Computed properties of MgZn2HgSeTe3 (Pm)

This crystal was derived from MgZn3SeTe3 (Pmm2; itself made from ZnTe by substitution) by replacing 33.3% of the Zn by Hg in an ordered pattern.

How was it computed?
We optimised the atoms and lattice with plane-wave PBEsol in VASP, keeping the symmetry. We then ran G0W0@r2SCAN (VASP) on the result.

Computing times, on virtual CPUs of a shared Intel Xeon server
Method | k-points | One run
PBEsol (VASP) | 6×3×4 | not given
r2SCAN (GPAW) | 6×3×4 | 11 min on 8 CPUs
HSE06 (VASP) | 4×2×3 | not given
HSEsol (VASP) | 4×2×3 | not given
G0W0@r2SCAN (VASP) | 3×2×2 | not given
evGW0@PBEsol (VASP) | 3×2×2 | not given
One run is the wall time to compute the 8-atom cell from scratch, at fixed geometry with those k-points, plus any analysis of its bands, orbitals and charges, which differs between methods. Semilocal runs correct the energies, forces and stresses of HSE06 (VASP) and HSEsol (VASP) for a coarse k-mesh, and a single run's time leaves them out.

The G0W0@r2SCAN gap is rough, as its basis and k-mesh aren't fully converged. Spin-orbit coupling is left out of the properties listed below, though the crystal holds Hg and Te.

Where are the atoms?
data_MgZn2HgSeTe3
_symmetry_space_group_name_H-M 'Pm'
_symmetry_Int_Tables_number 6
_cell_length_a 6.147
_cell_length_b 4.364
_cell_length_c 8.705
_cell_angle_alpha 90
_cell_angle_beta 90
_cell_angle_gamma 90
loop_
_atom_site_label
_atom_site_fract_x
_atom_site_fract_y
_atom_site_fract_z
Mg1 0.9631 0.5 0.4872
Hg1 0.5087 0 0.7521
Zn1 0.5095 0 0.2562
Zn2 0.0141 0.5 0.0071
Se1 0.7398 0 0.4864
Te1 0.771 0 0.0143
Te2 0.2258 0.5 0.7479
Te3 0.268 0.5 0.2488

What is known of its stability?
At 0 K, PBEsol finds no imaginary vibration at the zone centre. Its PBEsol energy of mixing from MgZn3SeTe3 and MgHg3SeTe3 in the Pmm2 structure is +4 meV/atom.

What does the calculation predict?
Band gap (eV): PBEsol gives 0.64, G0W0@r2SCAN gives 1.72
Formation energy (eV/atom): PBEsol gives −0.496
Volume per atom (Å³): PBEsol gives 29.19
Bulk modulus (GPa): PBEsol gives 47

In PBEsol the gap is nearly direct; the valence edge is mainly Te p; the conduction edge is mainly Te s, Hg s and Zn s. The self-consistent evGW0@PBEsol in the program VASP gives a band gap of 1.57 eV. GAM in the program VASP disagrees on the volume per atom, giving 32.41 Å³. r2SCAN in the program GPAW disagrees on the formation energy, giving −0.666 eV/atom.